Relaxed structures: SeOF2

Hydrostatic pressure was applied to SeOF2. The atoms and the lattice relaxed at each pressure.

SeOF2 (P1), relaxed in rVV10 (our DFT code) (doubtful):
4
Lattice="4.9405 -0.3623 0.2599 -1.2076 3.5617 -0.0388 -1.9347 -1.1593 3.7978" pbc="T T T"
F 0.709 1.29 0.585
F 3.014 2.537 1.734
O 1.465 -0.867 3.375
Se 1.59 1.947 3.865

SeOF2 (P1), relaxed in optB88-vdW (VASP):
4
Lattice="4.8647 -0.3558 0.3008 -1.181 3.5422 -0.1351 -1.8824 -1.2524 3.8077" pbc="T T T"
F 0.704 1.284 0.549
F -1.868 2.904 1.38
O 1.443 -0.991 3.422
Se 1.603 1.82 3.812

SeOF2 (P1), relaxed in HSE06+D3(BJ) (our DFT code):
4
Lattice="4.8802 -0.4393 0.3064 -1.2302 3.7136 -0.177 -1.8743 -1.3223 3.8954" pbc="T T T"
F 0.672 1.258 0.526
F -1.893 3.119 1.302
O 1.473 -1.132 3.561
Se 1.558 1.868 3.89

SeOF2 (P1), at 1 GPa, relaxed in rVV10 (our DFT code):
4
Lattice="4.7608 -0.3562 0.3256 -1.1562 3.4911 -0.194 -1.8249 -1.2926 3.7805" pbc="T T T"
F 0.704 1.292 0.524
F -1.811 2.855 1.33
O 1.395 -1.063 3.411
Se 1.594 1.715 3.739

SeOF2 (P1), at 1 GPa, relaxed in optB88-vdW (VASP):
4
Lattice="4.7082 -0.3473 0.3614 -1.1344 3.4705 -0.276 -1.7853 -1.3716 3.7895" pbc="T T T"
F 0.698 1.283 0.493
F -1.766 2.857 1.249
O 1.386 -1.165 3.454
Se 1.611 1.604 3.697

SeOF2 (P1), at 1 GPa, relaxed in r2SCAN+D3(BJ) (our DFT code):
4
Lattice="4.6164 -0.4298 0.3941 -1.1563 3.5762 -0.4168 -1.7164 -1.5264 3.8345" pbc="T T T"
F 0.663 1.28 0.416
F -0.55 -0.582 1.501
O 1.349 -1.438 3.577
Se 1.557 1.482 3.64

SeOF2 (P1), at 1 GPa, relaxed in HSE06+D3(BJ) (our DFT code):
4
Lattice="4.7036 -0.4152 0.3496 -1.1711 3.6056 -0.2947 -1.7808 -1.4189 3.8307" pbc="T T T"
F 0.665 1.261 0.476
F -1.778 3.019 1.185
O 1.395 -1.267 3.528
Se 1.559 1.657 3.733

SeOF2 (P1), at 1 GPa, relaxed in LDA (SIESTA):
4
Lattice="4.5015 -0.2777 0.4632 -1.0482 3.2438 -0.3634 -1.6361 -1.3852 3.6565" pbc="T T T"
F 0.695 1.285 0.467
F -1.638 2.638 1.179
O 1.344 -1.171 3.39
Se 1.696 1.374 3.524

SeOF2 (P1), at 2 GPa, relaxed in rVV10 (our DFT code):
4
Lattice="4.6518 -0.3464 0.3673 -1.1218 3.4369 -0.295 -1.7575 -1.3797 3.7659" pbc="T T T"
F 0.698 1.289 0.486
F -1.739 2.82 1.234
O 1.357 -1.186 3.43
Se 1.602 1.557 3.653

SeOF2 (P1), at 2 GPa, relaxed in optB88-vdW (VASP):
4
Lattice="4.6141 -0.3353 0.4007 -1.1034 3.4112 -0.3602 -1.7243 -1.439 3.7718" pbc="T T T"
F 0.692 1.282 0.46
F -1.705 2.812 1.168
O 1.358 -1.26 3.468
Se 1.624 1.466 3.624

SeOF2 (P1), at 2 GPa, relaxed in r2SCAN+D3(BJ) (our DFT code):
4
Lattice="4.5464 -0.4067 0.4119 -1.1259 3.5058 -0.4555 -1.6786 -1.5532 3.7919" pbc="T T T"
F 0.66 1.275 0.402
F -0.534 -0.581 1.496
O 1.325 -1.463 3.547
Se 1.568 1.392 3.567

SeOF2 (P1), at 2 GPa, relaxed in HSE06+D3(BJ) (our DFT code):
4
Lattice="4.6026 -0.3959 0.3836 -1.1355 3.5253 -0.3641 -1.7196 -1.4694 3.7901" pbc="T T T"
F 0.659 1.26 0.447
F -1.711 2.943 1.115
O 1.361 -1.336 3.515
Se 1.571 1.525 3.645

SeOF2 (P1), at 2 GPa, relaxed in LDA (SIESTA):
4
Lattice="4.4427 -0.2574 0.4915 -1.0219 3.1923 -0.4185 -1.5986 -1.4261 3.6499" pbc="T T T"
F 0.692 1.279 0.45
F -0.581 -0.588 1.543
O 1.333 -1.219 3.405
Se 1.716 1.28 3.485

SeOF2 (P1), at 3 GPa, relaxed in rVV10 (our DFT code):
4
Lattice="4.5762 -0.3359 0.397 -1.0961 3.3907 -0.3607 -1.7102 -1.4333 3.7512" pbc="T T T"
F 0.692 1.287 0.461
F -1.69 2.786 1.171
O 1.334 -1.26 3.439
Se 1.612 1.449 3.594

SeOF2 (P1), at 3 GPa, relaxed in optB88-vdW (VASP):
4
Lattice="4.5495 -0.3221 0.4259 -1.0796 3.3609 -0.4109 -1.6841 -1.4759 3.7525" pbc="T T T"
F 0.688 1.278 0.443
F -0.586 -0.591 1.528
O 1.341 -1.308 3.468
Se 1.636 1.376 3.572

SeOF2 (P1), at 3 GPa, relaxed in r2SCAN+D3(BJ) (our DFT code):
4
Lattice="4.4936 -0.3938 0.4251 -1.1065 3.4527 -0.4807 -1.6484 -1.5663 3.7573" pbc="T T T"
F 0.657 1.271 0.391
F -0.52 -0.581 1.493
O 1.308 -1.478 3.523
Se 1.573 1.327 3.512

SeOF2 (P1), at 3 GPa, relaxed in HSE06+D3(BJ) (our DFT code):
4
Lattice="4.5349 -0.382 0.4034 -1.1113 3.4668 -0.4066 -1.6803 -1.4982 3.7565" pbc="T T T"
F 0.656 1.256 0.429
F -0.556 -0.579 1.477
O 1.338 -1.373 3.497
Se 1.578 1.437 3.58

SeOF2 (P1), at 3 GPa, relaxed in LDA (SIESTA):
4
Lattice="4.3987 -0.243 0.5178 -1.0031 3.1504 -0.4625 -1.5661 -1.4563 3.6415" pbc="T T T"
F 0.69 1.274 0.438
F -0.578 -0.575 1.542
O 1.332 -1.255 3.416
Se 1.737 1.204 3.454
